Trigonal AlScO3 from first principles

AlScO3 was built from LaYO3 (P3m1; itself made from La2O3 by substitution) by replacing La by Al, then replacing Y by Sc.

We optimised the atoms and lattice with plane-wave PBE+D3(BJ) in VASP, keeping the symmetry. We then ran MS2 (VASP) on the result.

Computing times, on virtual CPUs of a shared server
Method | k-points | One run
PBE+D3(BJ) (VASP) | 12×12×6 | 62 s on 1 CPU
MS2 (VASP) | 12×12×6 | 5.2 min on 1 CPU
One run is the wall time to compute the 5-atom cell from scratch, at fixed geometry with those k-points, plus any analysis of its bands, orbitals and charges, which differs between methods.

data_AlScO3
_symmetry_space_group_name_H-M 'P3m1'
_symmetry_Int_Tables_number 156
_cell_length_a 3.131
_cell_length_b 3.131
_cell_length_c 6.563
_cell_angle_alpha 90
_cell_angle_beta 90
_cell_angle_gamma 120
loop_
_atom_site_label
_atom_site_fract_x
_atom_site_fract_y
_atom_site_fract_z
O1 0.3333 0.6667 0.3861
O2 0 0 0.7094
O3 0.6667 0.3333 0.056
Sc1 0 0 0.1947
Al1 0.3333 0.6667 0.6537

Sc has 6 O at 2.02 to 2.20 Å; Al has 4 O at 1.76 to 1.84 Å.

At 0 K, PBE+D3(BJ) finds no imaginary vibration at the zone centre.

Property | PBE+D3(BJ) | MS2
Band gap (eV) | 3.58 | 3.90
Formation energy (eV/atom) | −3.187 | n/a
Volume per atom (Å³) | 11.14 | n/a
Harmonic-mean electron mass (m_e) | 0.451 | 0.439
Highest TO phonon at Γ (cm⁻¹) | 790 | n/a

In PBE+D3(BJ) the gap is direct; the valence edge is mainly O p; the conduction edge is mainly O s and Al s.